Relaxed structures: AgCuF6

One point defect at a time was put into AgCuF6: F vacancy; Ag interstitial; O interstitial. The perfect cell has 24 atoms. Its lattice was held, and the atoms relaxed.

AgCuF6 (P312), spin-polarized, relaxed in r2SCAN:
{"group": "P312", "cell": {"a": 4.851, "c": 4.651}, "sites": [["Ag", "1a", 0, 0, 0], ["Cu", "1d", "1/3", "2/3", 0.5], ["F", "6l", 0.0189, 0.3514, 0.2635]]}

AgCuF6 (P312), spin-polarized, relaxed in PBEsol:
{"group": "P312", "cell": {"a": 4.876, "c": 4.667}, "sites": [["Ag", "1a", 0, 0, 0], ["Cu", "1d", "1/3", "2/3", 0.5], ["F", "6l", 0.0233, 0.3493, 0.2623]]}

AgCuF6 (P312), spin-polarized, relaxed in r2SCAN+D4:
{"group": "P312", "cell": {"a": 4.83, "c": 4.645}, "sites": [["Ag", "1a", 0, 0, 0], ["Cu", "1d", "1/3", "2/3", 0.5], ["F", "6l", 0.0172, 0.3514, 0.2635]]}

A neutral F vacancy in AgCuF6 (P312), 24-atom cell, spin-polarized, relaxed in r2SCAN:
23
Lattice="4.8514 0 4.6509 -2.4257 4.2014 4.6509 -2.4257 -4.2014 4.6509" pbc="T T T"
F -1.458 2.621 3.194
F 0.886 -1.421 3.423
F -1.622 -0.084 3.404
F 3.132 -0.063 3.426
F 0.806 1.47 3.366
F -1.742 -2.757 3.489
Ag 0.034 0.013 4.634
F -0.871 -1.39 5.88
F 1.676 -0.064 5.897
F -0.753 1.474 5.851
Cu 2.406 -1.412 7.019
Cu -2.32 -1.305 7.037
Cu -0.027 2.818 6.959
F -1.62 0.013 8.132
F 0.781 1.514 8.084
F 0.891 -1.373 8.156
Ag 0.028 0.065 9.345
Ag 2.336 4.135 9.3
F -0.922 -1.355 10.507
F -3.293 -0.096 10.509
F 1.708 -0.118 10.503
F 1.484 2.764 10.55
F -0.806 1.485 10.57

A neutral F vacancy in AgCuF6 (P312), 24-atom cell, spin-polarized, relaxed in PBEsol:
23
Lattice="4.8757 0 4.6668 -2.4378 4.2225 4.6668 -2.4378 -4.2225 4.6668" pbc="T T T"
F -1.457 2.705 3.218
F 0.731 1.51 3.264
F 0.891 -1.394 3.437
F -1.591 -0.104 3.42
F 3.174 -0.059 3.487
F -1.766 -2.82 3.552
Ag 0.058 0.003 4.64
F -0.695 1.456 5.84
F -0.964 -1.408 5.914
F 1.659 -0.1 5.905
Cu -2.397 -1.349 6.978
Cu -0.025 2.819 6.984
Cu 2.432 -1.423 7.055
F 0.752 1.515 8.135
F 0.936 -1.349 8.206
F -1.553 0.008 8.206
Ag 2.341 4.147 9.339
Ag 0.028 0.053 9.387
F -3.357 -0.11 10.511
F -0.929 -1.332 10.559
F 1.713 -0.079 10.559
F -0.764 1.481 10.622
F 1.52 2.799 10.56

A neutral F vacancy in AgCuF6 (P312), 24-atom cell, spin-polarized, relaxed in r2SCAN+D4:
23
Lattice="4.8301 0 4.6449 -2.415 4.1829 4.6449 -2.415 -4.1829 4.6449" pbc="T T T"
F -1.463 2.603 3.188
F 0.88 -1.42 3.423
F -1.619 -0.077 3.4
F 3.119 -0.056 3.422
F 0.808 1.463 3.366
F -1.721 -2.744 3.48
Ag 0.032 0.013 4.632
F -0.761 1.468 5.846
F -0.866 -1.395 5.87
F 1.673 -0.055 5.891
Cu 2.397 -1.406 7.009
Cu -2.314 -1.304 7.026
Cu -0.025 2.806 6.952
F 0.883 -1.377 8.146
F -1.622 0.016 8.121
F 0.785 1.505 8.074
Ag 0.025 0.063 9.33
Ag 2.33 4.125 9.291
F -0.915 -1.359 10.49
F -3.273 -0.084 10.499
F 1.701 -0.114 10.486
F 1.485 2.752 10.535
F -0.81 1.479 10.554

A neutral Ag interstitial in AgCuF6 (P312), 24-atom cell, spin-polarized, relaxed in r2SCAN:
{"group": "R32", "cell": {"a": 8.403, "c": 13.953}, "sites": [["Ag", "3b", 0, 0, 0.5], ["Ag", "9e", 0, 0.352, 0.5], ["Cu", "9d", 0, 0.6758, 0], ["F", "18f", 0.0908, 0.5561, 0.0767], ["F", "18f", 0.0997, 0.8787, 0.7368], ["F", "18f", 0.1011, 0.8798, 0.0825]]}

A neutral Ag interstitial in AgCuF6 (P312), 24-atom cell, spin-polarized, relaxed in PBEsol:
{"group": "R32", "cell": {"a": 8.445, "c": 14.0}, "sites": [["Ag", "3a", 0, 0, 0], ["Ag", "9d", 0, 0.3503, 0], ["Cu", "9e", 0, 0.6752, 0.5], ["F", "18f", 0.0937, 0.557, 0.5772], ["F", "18f", 0.0994, 0.8732, 0.2392], ["F", "18f", 0.1061, 0.8804, 0.5815]]}

A neutral O interstitial in AgCuF6 (P312), 24-atom cell, spin-polarized, relaxed in r2SCAN:
25
Lattice="4.8514 0 4.6509 -2.4257 4.2014 4.6509 -2.4257 -4.2014 4.6509" pbc="T T T"
F 3.053 -0.126 3.369
F 0.743 1.473 3.412
F -1.579 2.79 3.427
F -1.685 -2.741 3.456
F 0.867 -1.536 3.5
F -1.667 -0.073 3.459
Ag 0.02 -0.021 4.642
Ag 4.719 -0.017 4.603
F -0.142 -3.479 5.659
F -0.951 -1.295 5.906
F 1.684 -0.101 5.874
F -0.795 1.399 5.877
O -1.066 3.979 6.022
Cu -2.473 -1.404 6.987
Cu 2.461 -1.395 7.002
Cu -0.048 2.665 7.017
F 0.891 -1.476 8.04
F -1.668 -0.114 8.082
F 0.823 1.369 8.082
Ag 0.012 -0.082 9.287
F 1.616 -2.708 10.511
F -0.985 -1.425 10.514
F 1.629 -0.092 10.541
F -0.538 1.505 10.48
F 1.568 2.807 10.58

A neutral O interstitial in AgCuF6 (P312), 24-atom cell, spin-polarized, relaxed in PBEsol:
25
Lattice="4.8757 0 4.6668 -2.4378 4.2225 4.6668 -2.4378 -4.2225 4.6668" pbc="T T T"
F 3.097 -0.133 3.406
F 0.734 1.466 3.421
F -1.58 2.802 3.443
F -1.721 -2.783 3.472
F 0.87 -1.505 3.497
F -1.669 -0.091 3.47
Ag 4.755 -0.037 4.627
Ag 0.009 -0.018 4.654
F -0.153 -3.464 5.695
F -0.971 -1.273 5.92
F 1.652 -0.131 5.889
F -0.758 1.427 5.889
O -1.054 3.999 6.018
Cu -2.485 -1.418 7.013
Cu 2.463 -1.41 7.029
Cu -0.038 2.695 7.041
F 0.897 -1.472 8.074
F -1.666 -0.13 8.121
F 0.81 1.376 8.109
Ag 0.011 -0.077 9.313
F 1.658 -2.743 10.548
F -0.531 1.495 10.52
F -0.981 -1.385 10.552
F 1.616 -0.124 10.57
F 1.556 2.837 10.606

A neutral O interstitial in AgCuF6 (P312), 24-atom cell, spin-polarized, relaxed in r2SCAN+D4:
25
Lattice="4.8301 0 4.6449 -2.415 4.1829 4.6449 -2.415 -4.1829 4.6449" pbc="T T T"
F 3.032 -0.116 3.361
F 0.748 1.469 3.406
F -1.576 2.771 3.422
F -1.672 -2.73 3.453
F 0.861 -1.541 3.498
F -1.66 -0.066 3.458
Ag 0.024 -0.022 4.636
Ag 4.693 -0.018 4.597
F -0.139 -3.466 5.646
F -0.944 -1.293 5.901
F 1.683 -0.091 5.866
F -0.8 1.389 5.87
O -1.067 3.959 6.014
Cu -2.463 -1.397 6.978
Cu 2.452 -1.387 6.995
Cu -0.05 2.652 7.008
F 0.883 -1.476 8.028
F -1.663 -0.107 8.07
F 0.832 1.366 8.072
Ag 0.013 -0.082 9.274
F 1.598 -2.694 10.497
F -0.98 -1.425 10.5
F 1.626 -0.082 10.529
F -0.537 1.502 10.464
F 1.567 2.787 10.57
